Crystal record: TaV3Pt4 (Pmm2)

This crystal was built from TaPd (P4/nmm) by replacing 75% of the Ta by V in an ordered pattern, then rearranging the Ta and V atoms into a pattern of space group Pmm2, then replacing Pd by Pt.

Method
We optimised the atoms and lattice with plane-wave r2SCAN in VASP, keeping the symmetry. For comparison we relaxed it with PBEsol (VASP), the machine-learned potential PET-OMat-S and MS0 (VASP).

Computing times, on virtual CPUs of a shared Intel Xeon server
Method | k-points | One run
r2SCAN (VASP) | 12×6×6 | not given
r2SCAN (GPAW) | 12×6×6 | 4.8 min on 8 CPUs
PBEsol (VASP) | 12×6×6 | not given
rSCAN (VASP) | 12×6×6 | not given
MS0 (VASP) | 12×6×6 | not given
PET-OMat-S | n/a | under 1 s on 1 CPU
One run is the wall time to compute the 8-atom cell from scratch, at fixed geometry with those k-points, plus any analysis of its bands, orbitals and charges, which differs between methods.

MS0 is the first meta-GGA “made simple”. The density of states is a broadened average over interpolated bands, and can be 20% or more from the value at the Fermi level itself.

Structure
Orthorhombic, Pmm2 (No. 25), with a = 3.224 Å, b = 6.435 Å, c = 5.809 Å
Pt 1a (0, 0, 0.355), 1b (0, 1/2, 0.337), 2h (1/2, 0.269, 0.642)
Ta 1a (0, 0, 0.856)
V 1b (0, 1/2, 0.876), 2h (1/2, 0.250, 0.141)

Properties
Method | Formation energy (eV/atom) | Volume per atom (Å³) | Bulk modulus (GPa) | Density of states at E_F (states/eV per atom)
r2SCAN | −0.504 | 15.06 | n/a | 0.69
PBEsol | −0.448 | 14.75 | n/a | 0.75
PET-OMat-S | −0.456 | 15.21 | 215 | n/a
MS0 | −0.551 | 14.71 | n/a | 0.69

It has no band gap in r2SCAN, and the states at the Fermi level are mainly V d and Pt d.

Stability
At 0 K, PET-OMat-S finds no imaginary vibration in a supercell of 16 atoms.